Relaxed structures: NiCu

One point defect at a time was put into NiCu: Cu vacancy; Ni-on-Cu antisite. The perfect cell has 32 atoms. Its lattice was held, and the atoms relaxed.

A neutral Cu vacancy in NiCu (P4/mmm), 32-atom cell, spin-polarized, relaxed in PBEsol:
{"group": "I4/mmm", "cell": {"a": 9.861, "c": 7.091}, "sites": [["Cu", "2b", 0, 0, 0.5], ["Cu", "4c", 0, 0.5, 0], ["Cu", "8h", 0.2498, 0.2498, 0], ["Cu", "8i", 0, 0.2456, 0], ["Cu", "8j", 0, 0.2493, 0.5], ["Ni", "16k", 0.1254, 0.3746, 0.25], ["Ni", "16m", 0.1233, 0.1233, 0.2478]]}

A neutral Ni-on-Cu antisite in NiCu (P4/mmm), 32-atom cell, spin-polarized, relaxed in PBEsol:
{"group": "I4/mmm", "cell": {"a": 9.861, "c": 7.091}, "sites": [["Cu", "2b", 0, 0, 0.5], ["Cu", "4c", 0, 0.5, 0], ["Cu", "8h", 0.2494, 0.2494, 0.5], ["Cu", "8i", 0, 0.2499, 0], ["Cu", "8j", 0, 0.2495, 0.5], ["Ni", "2a", 0, 0, 0], ["Ni", "16k", 0.1252, 0.3748, 0.25], ["Ni", "16m", 0.1243, 0.1243, 0.2479]]}
